Relaxed structures: CdZnSSe

One point defect at a time was put into CdZnSSe: S vacancy; Zn vacancy; Cd interstitial. The perfect cell has 32 atoms. Its lattice was held, and the atoms relaxed.

CdZnSSe (Pmm2), relaxed in PBE (Quantum ESPRESSO):
{"group": "Pmm2", "cell": {"a": 4.072, "b": 4.122, "c": 5.881}, "sites": [["Cd", "1a", 0, 0, 0.9866], ["S", "1b", 0, 0.5, 0.7267], ["Se", "1c", 0.5, 0, 0.2754], ["Zn", "1d", 0.5, 0.5, 0.5113]]}

A neutral S vacancy in CdZnSSe (Pmm2), 32-atom cell, relaxed in PBE (Quantum ESPRESSO):
{"group": "Fmm2", "cell": {"a": 16.287, "b": 16.486, "c": 11.762}, "sites": [["Cd", "8c", 0, 0.0864, 0.1552], ["Cd", "8c", 0, 0.129, 0.6342], ["Cd", "16e", 0.2457, 0.1287, 0.1254], ["S", "4a", 0, 0, 0.7571], ["S", "8b", 0.25, 0.25, 0.2611], ["S", "8c", 0, 0.2391, 0.2526], ["S", "8d", 0.2434, 0, 0.7533], ["Se", "16e", 0.1178, 0.1248, 0.9882], ["Se", "16e", 0.1244, 0.1261, 0.485], ["Zn", "8d", 0.122, 0, 0.8704], ["Zn", "8d", 0.1547, 0, 0.388], ["Zn", "16e", 0.1217, 0.2475, 0.8644]]}

A neutral Zn vacancy in CdZnSSe (Pmm2), 32-atom cell, spin-polarized, relaxed in PBE (Quantum ESPRESSO):
{"group": "Fmm2", "cell": {"a": 16.287, "b": 16.486, "c": 11.762}, "sites": [["Cd", "16e", 0.1194, 0.1259, 0.752], ["Cd", "16e", 0.1264, 0.1222, 0.2628], ["S", "8d", 0.1217, 0, 0.884], ["S", "8d", 0.1311, 0, 0.3894], ["S", "16e", 0.1244, 0.2489, 0.8871], ["Se", "8c", 0, 0.1181, 0.6019], ["Se", "8c", 0, 0.125, 0.1167], ["Se", "16e", 0.25, 0.1248, 0.6127], ["Zn", "4a", 0, 0, 0.996], ["Zn", "8b", 0.25, 0.25, 0.4941], ["Zn", "8c", 0, 0.2476, 0.4998], ["Zn", "8d", 0.2468, 0, 0.9895]]}

A neutral Cd interstitial in CdZnSSe (Pmm2), 32-atom cell, relaxed in PBE (Quantum ESPRESSO):
{"group": "Fmm2", "cell": {"a": 16.287, "b": 16.486, "c": 11.762}, "sites": [["Cd", "4a", 0, 0, 0.7575], ["Cd", "16e", 0.1245, 0.1245, 0.2543], ["Cd", "16e", 0.1293, 0.1274, 0.7601], ["S", "8d", 0.1199, 0, 0.3842], ["S", "8d", 0.1422, 0, 0.8957], ["S", "16e", 0.1263, 0.2484, 0.3855], ["Se", "8c", 0, 0.1237, 0.1095], ["Se", "8c", 0, 0.1333, 0.606], ["Se", "16e", 0.2493, 0.1261, 0.6132], ["Zn", "4a", 0, 0, 0.4935], ["Zn", "4a", 0, 0, 0.9929], ["Zn", "8b", 0.25, 0.25, 0.4949], ["Zn", "8c", 0, 0.2443, 0.9857], ["Zn", "8d", 0.2371, 0, 0.5]]}
